Relaxed structures: GaAlO3

In GaAlO3, a fraction x of the Al atoms was replaced by Sc. Every composition used one cell of 10 atoms with 2 of these sites, and the atoms and the lattice relaxed.

GaAlO3 (R3c), relaxed in r2SCAN (VASP):
{"group": "R3c", "cell": {"a": 4.879, "c": 13.194}, "sites": [["Al", "6a", 0, 0, 0.2197], ["Ga", "6a", 0, 0, 0.0113], ["O", "18b", 0.0388, 0.353, 0.2885]]}

GaAlO3 (R3c), relaxed in WC (GPAW):
{"group": "R3c", "cell": {"a": 4.92, "c": 13.263}, "sites": [["Al", "6a", 0, 0, 0.2198], ["Ga", "6a", 0, 0, 0.0116], ["O", "18b", 0.0417, 0.3535, 0.2883]]}

GaAlO3 (R3c), relaxed in B1WC (VASP):
{"group": "R3c", "cell": {"a": 4.855, "c": 13.116}, "sites": [["Al", "6a", 0, 0, 0.2802], ["Ga", "6a", 0, 0, 0.4893], ["O", "18b", 0.0183, 0.3133, 0.378]]}

Ga2ScAlO6 (R3), relaxed in r2SCAN (VASP):
{"group": "R3", "cell": {"a": 5.023, "c": 13.615}, "sites": [["Al", "3a", 0, 0, 0.7177], ["Ga", "3a", 0, 0, 0.0171], ["Ga", "3a", 0, 0, 0.5098], ["O", "9b", 0.016, 0.2989, 0.6233], ["O", "9b", 0.0216, 0.6773, 0.7835], ["Sc", "3a", 0, 0, 0.2275]]}

Ga2ScAlO6 (R3), relaxed in WC (GPAW):
{"group": "R3", "cell": {"a": 5.046, "c": 13.641}, "sites": [["Al", "3a", 0, 0, 0.282], ["Ga", "3a", 0, 0, 0.4892], ["Ga", "3a", 0, 0, 0.9825], ["O", "9b", 0.0123, 0.6529, 0.5495], ["O", "9b", 0.0475, 0.3708, 0.0439], ["Sc", "3a", 0, 0, 0.7732]]}

Ga2ScAlO6 (R3), relaxed in B1WC (VASP):
{"group": "R3", "cell": {"a": 4.995, "c": 13.519}, "sites": [["Al", "3a", 0, 0, 0.718], ["Ga", "3a", 0, 0, 0.0165], ["Ga", "3a", 0, 0, 0.5095], ["O", "9b", 0.0158, 0.2991, 0.6233], ["O", "9b", 0.022, 0.6767, 0.7839], ["Sc", "3a", 0, 0, 0.2274]]}

Ga2ScAlO6 (R3), relaxed in HSE06 (VASP):
{"group": "R3", "cell": {"a": 5.017, "c": 13.601}, "sites": [["Al", "3a", 0, 0, 0.7178], ["Ga", "3a", 0, 0, 0.0164], ["Ga", "3a", 0, 0, 0.5094], ["O", "9b", 0.0158, 0.2993, 0.6235], ["O", "9b", 0.0215, 0.6766, 0.7839], ["Sc", "3a", 0, 0, 0.2272]]}

GaScO3 (R3c), relaxed in r2SCAN (VASP):
{"group": "R3c", "cell": {"a": 5.182, "c": 13.783}, "sites": [["Ga", "6a", 0, 0, 0.485], ["O", "18b", 0.047, 0.354, 0.0489], ["Sc", "6a", 0, 0, 0.2719]]}

GaScO3 (R3c), relaxed in WC (GPAW):
{"group": "R3c", "cell": {"a": 5.188, "c": 13.785}, "sites": [["Ga", "6a", 0, 0, 0.0156], ["O", "18b", 0.0197, 0.3086, 0.6178], ["Sc", "6a", 0, 0, 0.2275]]}

GaScO3 (R3c), relaxed in HSE06 (VASP):
{"group": "R3c", "cell": {"a": 5.175, "c": 13.775}, "sites": [["Ga", "6a", 0, 0, 0.0142], ["O", "18b", 0.0207, 0.3795, 0.2849], ["Sc", "6a", 0, 0, 0.2275]]}
